Computed properties of Co3NiCu4 (Fmm2)

This crystal was derived from NiFe (Pmma) by replacing Fe by Cu, then replacing 75% of the Ni by Co in an ordered pattern. The last r2SCAN run on this cell left a force of 0.08 eV/Å and a stress of 1.0 GPa, so it isn't at rest in the electronic state that this run found.

Structure relaxed by r2SCAN in the program VASP. Relaxed separately: PBEsol (VASP) and the machine-learned potential PET-OMat-S.

Computing times, on virtual CPUs of a shared Intel Xeon server
Method | k-points | One run
r2SCAN (VASP) | 10×10×10 | not given
PBEsol (VASP) | 10×10×10 | not given
PET-OMat-S | n/a | under 1 s on 1 CPU
PBEsol+DMFT (w2dynamics) | 8×8×8 | 8.2 min on 16 CPUs
One run is the wall time to compute the 8-atom cell from scratch, at fixed geometry with those k-points, plus any analysis of its bands, orbitals and charges, which differs between methods. DMFT's k-points and times are for primitive cells, which can have fewer atoms, and one run covers its bands and all the iterations of its loop.

r2SCAN tends to overstate a metal's moments. The density of states is a broadened average over interpolated bands, and can be 20% or more from the value at the Fermi level itself. The spins were started parallel, and another order may lie lower.

{"space_group": "Fmm2 (No. 42)", "abc_angstrom": [4.899, 8.219, 8.889], "angles": [90, 90, 90], "sites": [["Cu", "8b", 0.25, 0.25, 0.4494], ["Cu", "8d", 0.2485, 0, 0.3008], ["Co", "8c", 0, 0.2517, 0.1957], ["Ni", "4a", 0, 0, 0.0519], ["Co", "4a", 0, 0, 0.5563]]}

Property | Method and value
Formation energy (eV/atom) | r2SCAN gives 0.143, PBEsol gives 0.150, PET-OMat-S gives 0.146
Spin moment per atom (μB) | r2SCAN gives 0.77, PBEsol gives 0.67
Volume per atom (Å³) | r2SCAN gives 11.18, PBEsol gives 10.91, PET-OMat-S gives 11.37
Bulk modulus (GPa) | PET-OMat-S gives 168
Density of states within 0.4 eV of E_F (states/eV per atom) | r2SCAN gives 0.77, PBEsol gives 1.04

It has no band gap in r2SCAN, and the states at the Fermi level are mainly Co d and Ni d. Dynamical mean-field theory (PBEsol+DMFT in w2dynamics; U = 7.3 eV and J = 0.88 eV on Co d; U = 8.5 eV and J = 0.93 eV on Ni d) describes the paramagnet at 600 K. Such results depend on U and J. The paramagnet is a metal whose quasiparticles are damped, so its mass enhancement is rough. It has a mass enhancement of 3.3 and unscreened d moments of up to 1.2 μB.

At 0 K, PET-OMat-S finds no imaginary vibration in a supercell of 64 atoms. In r2SCAN it is unstable against its elements.